Tetragonal Ag2TlSe2 from first principles

The starting structure is that of Cu2TlTe2 (I4/mmm), with Te replaced by Se and Cu replaced by Ag.

The geometry is from r2SCAN (VASP, 520 eV cutoff) under symmetry constraints. Values from PBEsol (VASP) follow a separate relaxation.

Computing times, on virtual CPUs of a shared server
Method | k-points | One run
r2SCAN (VASP) | 10×10×10 | not given
r2SCAN (GPAW) | 10×10×10 | 9.7 min on 8 CPUs
PBEsol (VASP) | 10×10×10 | not given
TPSS (VASP) | 10×10×10 | not given
One run is the wall time to compute the 5-atom cell from scratch, at fixed geometry with those k-points, plus any analysis of its bands, orbitals and charges, which differs between methods.

A machine-learned potential finds that this structure, once disturbed, distorts and gains at least 20 meV per atom. The density of states is a broadened average over interpolated bands, and can be 20% or more from the value at the Fermi level itself.

data_Ag2TlSe2
_symmetry_space_group_name_H-M 'I4/mmm'
_symmetry_Int_Tables_number 139
_cell_length_a 4.117
_cell_length_b 4.117
_cell_length_c 14.501
_cell_angle_alpha 90
_cell_angle_beta 90
_cell_angle_gamma 90
loop_
_atom_site_label
_atom_site_fract_x
_atom_site_fract_y
_atom_site_fract_z
Se1 0 0 0.3711
Ag1 0 0.5 0.25
Tl1 0 0 0

Method | Formation energy (eV/atom) | Volume per atom (Å³) | Density of states at E_F (states/eV per atom)
r2SCAN | −0.190 | 24.58 | 0.69
PBEsol | −0.113 | 22.97 | 0.66

It has no band gap in r2SCAN, and the states at the Fermi level are mainly Se p and Ag d. The machine-learned potential PET-OMat-S has no result, as it relaxes the parent to another structure.